Relaxed structures: SrSiO3

In SrSiO3, every Sr atom was replaced by Mg, Cu or Ge. Each began in the structure of SrSiO3, and the atoms and the lattice relaxed within its symmetry.

SrSiO3 (R-3), relaxed in PBEsol (our DFT code):
{"group": "R-3", "cell": {"a": 5.001, "c": 16.047}, "sites": [["O", "18f", 0.0041, 0.4181, 0.935], ["Si", "6c", 0, 0, 0.3366], ["Sr", "6c", 0, 0, 0.129]]}

SrSiO3 (R-3), relaxed in HSE06 (our DFT code):
{"group": "R-3", "cell": {"a": 4.986, "c": 16.16}, "sites": [["O", "18f", 0.0038, 0.4168, 0.9361], ["Si", "6c", 0, 0, 0.3363], ["Sr", "6c", 0, 0, 0.1288]]}

SrSiO3 (R-3), relaxed in LC-ωPBE+SOC (our DFT code):
{"group": "R-3", "cell": {"a": 4.984, "c": 16.089}, "sites": [["O", "18f", 0.0038, 0.4182, 0.9358], ["Si", "6c", 0, 0, 0.3364], ["Sr", "6c", 0, 0, 0.1294]]}

SrSiO3 (R-3), relaxed in LDA (SIESTA):
{"group": "R-3", "cell": {"a": 4.982, "c": 15.814}, "sites": [["O", "18f", 0.0044, 0.4231, 0.9338], ["Si", "6c", 0, 0, 0.3368], ["Sr", "6c", 0, 0, 0.1281]]}

CuSiO3 (R-3), spin-polarized, unstable to distortion according to a learned potential, relaxed in r2SCAN (our DFT code):
{"group": "R-3", "cell": {"a": 4.718, "c": 13.767}, "sites": [["Cu", "6c", 0, 0, 0.1396], ["O", "18f", 0.0097, 0.6313, 0.9287], ["Si", "6c", 0, 0, 0.3404]]}

GeSiO3 (R-3), relaxed in r2SCAN (our DFT code) (doubtful):
{"group": "R-3", "cell": {"a": 4.619, "c": 20.477}, "sites": [["Ge", "6c", 0, 0, 0.0985], ["O", "18f", 0.0002, 0.3601, 0.0474], ["Si", "6c", 0, 0, 0.3333]]}

GeSiO3 (R-3), relaxed in PBEsol (our DFT code):
{"group": "R-3", "cell": {"a": 4.639, "c": 19.841}, "sites": [["Ge", "6c", 0, 0, 0.1018], ["O", "18f", 0.0003, 0.3618, 0.0493], ["Si", "6c", 0, 0, 0.3332]]}

GeSiO3 (R-3), relaxed in HSE06 (our DFT code):
{"group": "R-3", "cell": {"a": 4.613, "c": 21.949}, "sites": [["Ge", "6c", 0, 0, 0.0919], ["O", "18f", 0.0001, 0.64, 0.0442], ["Si", "6c", 0, 0, 0.3333]]}

GeSiO3 (R-3), relaxed in LC-ωPBE+SOC (our DFT code):
{"group": "R-3", "cell": {"a": 4.594, "c": 21.394}, "sites": [["Ge", "6c", 0, 0, 0.0941], ["O", "18f", 0.0001, 0.3583, 0.0453], ["Si", "6c", 0, 0, 0.3333]]}

GeSiO3 (R-3), relaxed in LDA (SIESTA) (doubtful: it relaxed to a cell whose proportions differ from the given one's by over 8%):
{"group": "R-3", "cell": {"a": 4.624, "c": 18.598}, "sites": [["Ge", "6c", 0, 0, 0.1088], ["O", "18f", 0.0005, 0.636, 0.0525], ["Si", "6c", 0, 0, 0.3332]]}
